Crystal record: Nb2TiSiC4 (P3m1)

The starting structure is that of SiC (P6_3mc), with 1/2 of the Si replaced by Nb and 1/4 of the Si replaced by Ti in one ordered arrangement.

Structure relaxed by r2SCAN in our DFT code. Relaxed separately: the hybrid HSE06 (our DFT code) and PBEsol (our DFT code).

Computing times, on virtual CPUs of a shared AMD EPYC server
Method | k-points | One run
r2SCAN (our DFT code) | 12×12×4 | 78 s on 1 CPU
PBEsol (our DFT code) | 12×12×4 | 37 s on 1 CPU
r2SCAN+SOC (our DFT code) | 12×12×4 | 2 min on 1 CPU
r2SCAN-L (VASP) | 12×12×4 | not given
HSE06 (our DFT code) | 10×10×3 | 41 s on 4 CPUs
HISS+SOC (our DFT code) | 10×10×3 | 4.2 min on 12 CPUs
RPA@r2SCAN (VASP) | n/a | not given
One run is the wall time to compute the 8-atom cell from scratch, at fixed geometry with those k-points, plus any analysis of its bands, orbitals and charges, which differs between methods. The RPA's time for a cell covers about twenty starts of its program, on the primitive cell and several k-meshes, which count as one run.

The formation energy's elemental references include diamond-cubic C. HSE06 tends to make a metal's bands too wide and its moments too large, so a GGA is often nearer to measurement. The density of states is a broadened average over interpolated bands, and can be 20% or more from the value at the Fermi level itself.

{"space_group": "P3m1 (No. 156)", "abc_angstrom": [3.335, 3.335, 10.741], "angles": [90, 90, 120], "sites": [["C", "1a", 0, 0, 0.7657], ["C", "1c", 0.6667, 0.3333, 0.2403], ["C", "1b", 0.3333, 0.6667, 0.5022], ["C", "1b", 0.3333, 0.6667, 0.9859], ["Si", "1a", 0, 0, 0.9418], ["Ti", "1b", 0.3333, 0.6667, 0.1859], ["Nb", "1c", 0.6667, 0.3333, 0.4336], ["Nb", "1b", 0.3333, 0.6667, 0.6965]]}

Property | r2SCAN | HSE06 | PBEsol
Formation energy (eV/atom) | −0.138 | −0.064 | 0.014
Volume per atom (Å³) | 12.93 | 12.76 | 12.69
Bulk modulus (GPa) | 193 | n/a | 188
Density of states at E_F (states/eV per atom) | 0.45 | 0.35 | 0.42
Shear modulus (GPa) | 61 | n/a | 49
Debye temperature from elasticity (K) | 499 | n/a | 448

It has no band gap in r2SCAN, and the states at the Fermi level are mainly Nb d and Ti d. It has none in HSE06 or HISS+SOC either. The machine-learned potential PET-MAD-S 1.6 disagrees on the shear modulus, giving 81 GPa.

At 0 K, PBEsol finds no imaginary vibration at the zone centre. The RPA's numerical error is about 5 meV per atom in a crystal with a clear gap and 15 in one without, or at times three times that, so it doesn't resolve smaller differences. In RPA@r2SCAN (VASP), at the r2SCAN geometry, this crystal's formation energy from the elements is 0.008 eV/atom.